Relaxed structures: TiPt2S5Se

In TiPt2S5Se, one Se atom in 4 was replaced by As or Sb. All runs used one cell of 36 atoms, in which the atoms and the lattice relaxed.

TiPt2S5Se (P3m1), relaxed in BEEF-vdW (VASP) (doubtful: it relaxed to a cell whose proportions differ from the given one's by over 8%):
{"group": "P3m1", "cell": {"a": 3.558, "c": 18.101}, "sites": [["Pt", "1c", "2/3", "1/3", 0.0064], ["Pt", "1c", "2/3", "1/3", 0.3313], ["S", "1a", 0, 0, 0.2619], ["S", "1a", 0, 0, 0.5847], ["S", "1a", 0, 0, 0.9369], ["S", "1b", "1/3", "2/3", 0.0759], ["S", "1b", "1/3", "2/3", 0.4008], ["Se", "1b", "1/3", "2/3", 0.7453], ["Ti", "1c", "2/3", "1/3", 0.6567]]}

TiPt2S5Se (P3m1), relaxed in r2SCAN+D3(BJ)-ATM+SOC (our DFT code):
{"group": "P3m1", "cell": {"a": 3.526, "c": 16.536}, "sites": [["Pt", "1b", "1/3", "2/3", 0.0085], ["Pt", "1b", "1/3", "2/3", 0.3284], ["S", "1a", 0, 0, 0.0834], ["S", "1a", 0, 0, 0.4036], ["S", "1c", "2/3", "1/3", 0.2535], ["S", "1c", "2/3", "1/3", 0.5787], ["S", "1c", "2/3", "1/3", 0.9333], ["Se", "1a", 0, 0, 0.7527], ["Ti", "1b", "1/3", "2/3", 0.6579]]}

As substituting for Se in TiPt2S5Se (P3m1), 1 in 4, relaxed in r2SCAN+D3(BJ) (our DFT code):
{"group": "P3m1", "cell": {"a": 7.062, "c": 15.811}, "sites": [["As", "1a", 0, 0, 0.7627], ["Pt", "1c", "2/3", "1/3", 0.0034], ["Pt", "1c", "2/3", "1/3", 0.3281], ["Pt", "3d", 0.1666, 0.3332, 0.004], ["Pt", "3d", 0.1667, 0.3333, 0.3281], ["S", "1a", 0, 0, 0.0822], ["S", "1a", 0, 0, 0.4063], ["S", "1b", "1/3", "2/3", 0.2503], ["S", "1b", "1/3", "2/3", 0.5802], ["S", "1b", "1/3", "2/3", 0.9264], ["S", "3d", 0.3312, 0.1656, 0.9255], ["S", "3d", 0.3333, 0.1667, 0.2503], ["S", "3d", 0.3337, 0.1668, 0.5799], ["S", "3d", 0.5, 0, 0.4064], ["S", "3d", 0.5002, 0.0003, 0.0819], ["Se", "3d", 0.5008, 0.0015, 0.7607], ["Ti", "1c", "2/3", "1/3", 0.6624], ["Ti", "3d", 0.1657, 0.3314, 0.6625]]}

As substituting for Se in TiPt2S5Se (P3m1), 1 in 4, relaxed in rVV10 (our DFT code):
{"group": "P3m1", "cell": {"a": 7.191, "c": 15.832}, "sites": [["As", "1a", 0, 0, 0.7631], ["Pt", "1c", "2/3", "1/3", 0.0055], ["Pt", "1c", "2/3", "1/3", 0.3269], ["Pt", "3d", 0.1666, 0.3332, 0.0062], ["Pt", "3d", 0.1667, 0.3333, 0.327], ["S", "1a", 0, 0, 0.0856], ["S", "1a", 0, 0, 0.4066], ["S", "1b", "1/3", "2/3", 0.2479], ["S", "1b", "1/3", "2/3", 0.5787], ["S", "1b", "1/3", "2/3", 0.927], ["S", "3d", 0.3311, 0.1656, 0.9262], ["S", "3d", 0.3333, 0.1667, 0.2479], ["S", "3d", 0.3338, 0.1669, 0.5786], ["S", "3d", 0.5, 0.0001, 0.4067], ["S", "3d", 0.5001, 0.0003, 0.0853], ["Se", "3d", 0.5007, 0.0013, 0.7609], ["Ti", "1c", "2/3", "1/3", 0.6609], ["Ti", "3d", 0.1658, 0.3316, 0.6606]]}

As substituting for Se in TiPt2S5Se (P3m1), 1 in 4, relaxed in BEEF-vdW (VASP) (doubtful: it relaxed to a cell whose proportions differ from the given one's by over 8%):
{"group": "P3m1", "cell": {"a": 7.11, "c": 17.684}, "sites": [["As", "1a", 0, 0, 0.7572], ["Pt", "1c", "2/3", "1/3", 0.3315], ["Pt", "1c", "2/3", "1/3", 0.999], ["Pt", "3d", 0.1666, 0.3333, 0.9991], ["Pt", "3d", 0.1667, 0.3333, 0.3316], ["S", "1a", 0, 0, 0.0705], ["S", "1a", 0, 0, 0.4027], ["S", "1b", "1/3", "2/3", 0.2604], ["S", "1b", "1/3", "2/3", 0.5889], ["S", "1b", "1/3", "2/3", 0.9282], ["S", "3d", 0.0001, 0.5001, 0.0704], ["S", "3d", 0.3327, 0.1663, 0.928], ["S", "3d", 0.3333, 0.1666, 0.2604], ["S", "3d", 0.3345, 0.1673, 0.5897], ["S", "3d", 0.5001, 0.0001, 0.4027], ["Se", "3d", 0.5005, 0.0011, 0.7546], ["Ti", "1c", "2/3", "1/3", 0.664], ["Ti", "3d", 0.1661, 0.3322, 0.6627]]}

As substituting for Se in TiPt2S5Se (P3m1), 1 in 4, relaxed in r2SCAN+D3(BJ)-ATM+SOC (our DFT code):
{"group": "P3m1", "cell": {"a": 7.062, "c": 16.091}, "sites": [["As", "1a", 0, 0, 0.7611], ["Pt", "1c", "2/3", "1/3", 0.0014], ["Pt", "1c", "2/3", "1/3", 0.3298], ["Pt", "3d", 0.1666, 0.3332, 0.0021], ["Pt", "3d", 0.1667, 0.3333, 0.3298], ["S", "1a", 0, 0, 0.0792], ["S", "1a", 0, 0, 0.4068], ["S", "1b", "1/3", "2/3", 0.253], ["S", "1b", "1/3", "2/3", 0.5818], ["S", "1b", "1/3", "2/3", 0.9257], ["S", "3d", 0.3313, 0.1657, 0.9249], ["S", "3d", 0.3333, 0.1667, 0.253], ["S", "3d", 0.3338, 0.1669, 0.5816], ["S", "3d", 0.5, 0.0001, 0.4069], ["S", "3d", 0.5002, 0.0004, 0.079], ["Se", "3d", 0.5007, 0.0015, 0.7595], ["Ti", "1c", "2/3", "1/3", 0.6626], ["Ti", "3d", 0.1658, 0.3317, 0.6627]]}

Sb substituting for Se in TiPt2S5Se (P3m1), 1 in 4, relaxed in r2SCAN+D3(BJ) (our DFT code):
{"group": "P3m1", "cell": {"a": 7.068, "c": 15.962}, "sites": [["Pt", "1c", "2/3", "1/3", 0.0065], ["Pt", "1c", "2/3", "1/3", 0.3264], ["Pt", "3d", 0.1666, 0.3333, 0.3265], ["Pt", "3d", 0.1667, 0.3334, 0.0056], ["S", "1a", 0, 0, 0.0831], ["S", "1a", 0, 0, 0.4041], ["S", "1b", "1/3", "2/3", 0.2496], ["S", "1b", "1/3", "2/3", 0.5763], ["S", "1b", "1/3", "2/3", 0.9285], ["S", "3d", 0.0021, 0.501, 0.0832], ["S", "3d", 0.3305, 0.1653, 0.5805], ["S", "3d", 0.3321, 0.166, 0.9283], ["S", "3d", 0.3332, 0.1666, 0.2495], ["S", "3d", 0.5001, 0.0003, 0.404], ["Sb", "1a", 0, 0, 0.7793], ["Se", "3d", 0.5013, 0.0025, 0.7587], ["Ti", "1c", "2/3", "1/3", 0.6596], ["Ti", "3d", 0.1713, 0.3426, 0.6592]]}

Sb substituting for Se in TiPt2S5Se (P3m1), 1 in 4, relaxed in rVV10 (our DFT code):
{"group": "P3m1", "cell": {"a": 7.199, "c": 16.013}, "sites": [["Pt", "1c", "2/3", "1/3", 0.009], ["Pt", "1c", "2/3", "1/3", 0.3256], ["Pt", "3d", 0.1666, 0.3332, 0.3259], ["Pt", "3d", 0.1667, 0.3335, 0.0082], ["S", "1a", 0, 0, 0.0868], ["S", "1a", 0, 0, 0.4047], ["S", "1b", "1/3", "2/3", 0.2478], ["S", "1b", "1/3", "2/3", 0.5736], ["S", "1b", "1/3", "2/3", 0.9295], ["S", "3d", 0.0019, 0.501, 0.0868], ["S", "3d", 0.3305, 0.1652, 0.5788], ["S", "3d", 0.3322, 0.1661, 0.9295], ["S", "3d", 0.3331, 0.1666, 0.2477], ["S", "3d", 0.5002, 0.0004, 0.4044], ["Sb", "1a", 0, 0, 0.7783], ["Se", "3d", 0.501, 0.002, 0.7581], ["Ti", "1c", "2/3", "1/3", 0.6573], ["Ti", "3d", 0.1718, 0.3437, 0.6564]]}

Sb substituting for Se in TiPt2S5Se (P3m1), 1 in 4, relaxed in BEEF-vdW (VASP) (doubtful: it relaxed to a cell whose proportions differ from the given one's by over 8%):
{"group": "P3m1", "cell": {"a": 7.106, "c": 18.256}, "sites": [["Pt", "1c", "2/3", "1/3", 0.009], ["Pt", "1c", "2/3", "1/3", 0.3303], ["Pt", "3d", 0.1667, 0.3333, 0.3304], ["Pt", "3d", 0.1667, 0.3334, 0.0081], ["S", "1a", 0, 0, 0.077], ["S", "1a", 0, 0, 0.3994], ["S", "1b", "1/3", "2/3", 0.2614], ["S", "1b", "1/3", "2/3", 0.5791], ["S", "1b", "1/3", "2/3", 0.9389], ["S", "3d", 0.0015, 0.5008, 0.0775], ["S", "3d", 0.3324, 0.1662, 0.584], ["S", "3d", 0.3332, 0.1666, 0.2614], ["S", "3d", 0.3348, 0.1674, 0.9394], ["S", "3d", 0.5001, 0.0002, 0.3994], ["Sb", "1a", 0, 0, 0.7638], ["Se", "3d", 0.5007, 0.0014, 0.7437], ["Ti", "1c", "2/3", "1/3", 0.6558], ["Ti", "3d", 0.1703, 0.3407, 0.6513]]}

Sb substituting for Se in TiPt2S5Se (P3m1), 1 in 4, relaxed in r2SCAN+D3(BJ)-ATM+SOC (our DFT code):
{"group": "P3m1", "cell": {"a": 7.061, "c": 16.382}, "sites": [["Pt", "1c", "2/3", "1/3", 0.0066], ["Pt", "1c", "2/3", "1/3", 0.328], ["Pt", "3d", 0.1666, 0.3333, 0.3282], ["Pt", "3d", 0.1667, 0.3334, 0.0051], ["S", "1a", 0, 0, 0.0809], ["S", "1a", 0, 0, 0.404], ["S", "1b", "1/3", "2/3", 0.2529], ["S", "1b", "1/3", "2/3", 0.5767], ["S", "1b", "1/3", "2/3", 0.9296], ["S", "3d", 0.0024, 0.5012, 0.0814], ["S", "3d", 0.3312, 0.1656, 0.5811], ["S", "3d", 0.3332, 0.1666, 0.2527], ["S", "3d", 0.3338, 0.1669, 0.9298], ["S", "3d", 0.5002, 0.0003, 0.4039], ["Sb", "1a", 0, 0, 0.7758], ["Se", "3d", 0.5011, 0.0022, 0.7557], ["Ti", "1c", "2/3", "1/3", 0.6588], ["Ti", "3d", 0.1709, 0.3419, 0.6577]]}

Sb substituting for Se in TiPt2S5Se (P3m1), 1 in 4, relaxed in HSE06+D3(BJ) (our DFT code):
{"group": "P3m1", "cell": {"a": 7.005, "c": 15.096}, "sites": [["Pt", "1c", "2/3", "1/3", 0.0087], ["Pt", "1c", "2/3", "1/3", 0.3232], ["Pt", "3d", 0.1666, 0.3332, 0.3236], ["Pt", "3d", 0.1667, 0.3335, 0.0084], ["S", "1a", 0, 0, 0.0891], ["S", "1a", 0, 0, 0.4048], ["S", "1b", "1/3", "2/3", 0.2435], ["S", "1b", "1/3", "2/3", 0.5711], ["S", "1b", "1/3", "2/3", 0.9278], ["S", "3d", 0.0013, 0.5007, 0.0888], ["S", "3d", 0.3306, 0.1653, 0.9271], ["S", "3d", 0.3325, 0.1663, 0.5774], ["S", "3d", 0.333, 0.1665, 0.2433], ["S", "3d", 0.5004, 0.0007, 0.4044], ["Sb", "1a", 0, 0, 0.782], ["Se", "3d", 0.5009, 0.0018, 0.7638], ["Ti", "1c", "2/3", "1/3", 0.6601], ["Ti", "3d", 0.1719, 0.3437, 0.6597]]}
